Relaxed structures: La4Ag2O

One point defect at a time was put into La4Ag2O: La-on-Ag antisite; La vacancy (next to 1 Ag and 1 O); H interstitial. The perfect cell has 35 atoms. Its lattice was held, and the atoms relaxed.

La4Ag2O (I4/mmm), relaxed in r2SCAN:
{"group": "I4/mmm", "cell": {"a": 5.028, "c": 15.267}, "sites": [["Ag", "4e", 0, 0, 0.372], ["La", "4c", 0, 0.5, 0], ["La", "4e", 0, 0, 0.1809], ["O", "2a", 0, 0, 0]]}

A neutral La-on-Ag antisite in La4Ag2O (I4/mmm), 35-atom cell, relaxed in r2SCAN:
{"group": "I4", "cell": {"a": 11.243, "c": 15.267}, "sites": [["Ag", "2a", 0, 0, 0.971], ["Ag", "8c", 0.1, 0.6971, 0.7262], ["Ag", "8c", 0.102, 0.7004, 0.4729], ["La", "2a", 0, 0, 0.2508], ["La", "2a", 0, 0, 0.4432], ["La", "2a", 0, 0, 0.7799], ["La", "4b", 0, 0.5, 0.0952], ["La", "8c", 0.097, 0.7007, 0.2794], ["La", "8c", 0.0998, 0.1981, 0.0985], ["La", "8c", 0.1005, 0.202, 0.6021], ["La", "8c", 0.1012, 0.7011, 0.9165], ["O", "2a", 0, 0, 0.6115], ["O", "8c", 0.1001, 0.6967, 0.0926]]}

A neutral La-on-Ag antisite in La4Ag2O (I4/mmm), 35-atom cell, relaxed in PBEsol:
{"group": "I4", "cell": {"a": 11.06, "c": 15.108}, "sites": [["Ag", "2a", 0, 0, 0.9691], ["Ag", "8c", 0.1002, 0.6977, 0.7285], ["Ag", "8c", 0.1016, 0.6995, 0.4711], ["La", "2a", 0, 0, 0.2476], ["La", "2a", 0, 0, 0.4405], ["La", "2a", 0, 0, 0.7781], ["La", "4b", 0, 0.5, 0.0975], ["La", "8c", 0.0982, 0.7012, 0.2766], ["La", "8c", 0.0999, 0.1985, 0.0981], ["La", "8c", 0.1002, 0.2012, 0.6018], ["La", "8c", 0.1008, 0.7, 0.9197], ["O", "2a", 0, 0, 0.6091], ["O", "8c", 0.1003, 0.6972, 0.0943]]}

A neutral La vacancy (next to 1 Ag and 1 O) in La4Ag2O (I4/mmm), 35-atom cell, relaxed in r2SCAN:
{"group": "I4", "cell": {"a": 11.243, "c": 15.267}, "sites": [["Ag", "2a", 0, 0, 0.2388], ["Ag", "2a", 0, 0, 0.9726], ["Ag", "8c", 0.0985, 0.7054, 0.7264], ["Ag", "8c", 0.1055, 0.6788, 0.4712], ["La", "2a", 0, 0, 0.7789], ["La", "4b", 0, 0.5, 0.1077], ["La", "8c", 0.0936, 0.7009, 0.919], ["La", "8c", 0.0983, 0.1979, 0.5895], ["La", "8c", 0.0984, 0.2002, 0.1025], ["La", "8c", 0.1056, 0.7056, 0.2789], ["O", "2a", 0, 0, 0.6161], ["O", "8c", 0.1052, 0.6987, 0.1015]]}

A neutral La vacancy (next to 1 Ag and 1 O) in La4Ag2O (I4/mmm), 35-atom cell, relaxed in PBEsol:
{"group": "I4", "cell": {"a": 11.06, "c": 15.108}, "sites": [["Ag", "2a", 0, 0, 0.2432], ["Ag", "2a", 0, 0, 0.9725], ["Ag", "8c", 0.0968, 0.7073, 0.7275], ["Ag", "8c", 0.1065, 0.6786, 0.4697], ["La", "2a", 0, 0, 0.7779], ["La", "4b", 0, 0.5, 0.106], ["La", "8c", 0.0947, 0.7027, 0.9214], ["La", "8c", 0.0982, 0.1997, 0.1044], ["La", "8c", 0.0984, 0.1975, 0.5886], ["La", "8c", 0.1055, 0.7022, 0.2767], ["O", "2a", 0, 0, 0.6142], ["O", "8c", 0.1048, 0.699, 0.1013]]}

A neutral H interstitial in La4Ag2O (I4/mmm), 35-atom cell, relaxed in r2SCAN:
{"group": "I-4", "cell": {"a": 11.243, "c": 15.267}, "sites": [["Ag", "4e", 0, 0, 0.3709], ["Ag", "8g", 0.098, 0.7004, 0.1289], ["Ag", "8g", 0.1064, 0.7062, 0.8742], ["H", "2d", 0, 0.5, 0.75], ["La", "4e", 0, 0, 0.1798], ["La", "4f", 0, 0.5, 0.0034], ["La", "8g", 0.09, 0.6893, 0.683], ["La", "8g", 0.0992, 0.2008, 0.9962], ["La", "8g", 0.1013, 0.1985, 0.4956], ["La", "8g", 0.1049, 0.7013, 0.3191], ["O", "2a", 0, 0, 0], ["O", "8g", 0.0984, 0.6997, 0.5012]]}

A neutral H interstitial in La4Ag2O (I4/mmm), 35-atom cell, relaxed in PBEsol:
{"group": "I-4", "cell": {"a": 11.06, "c": 15.108}, "sites": [["Ag", "4e", 0, 0, 0.3693], ["Ag", "8g", 0.0985, 0.7007, 0.1306], ["Ag", "8g", 0.106, 0.7053, 0.8727], ["H", "2d", 0, 0.5, 0.75], ["La", "4e", 0, 0, 0.1773], ["La", "4f", 0, 0.5, 0.0037], ["La", "8g", 0.0901, 0.6887, 0.6805], ["La", "8g", 0.0989, 0.201, 0.9966], ["La", "8g", 0.1011, 0.1986, 0.4959], ["La", "8g", 0.1045, 0.7013, 0.3217], ["O", "2a", 0, 0, 0], ["O", "8g", 0.0987, 0.6999, 0.5009]]}
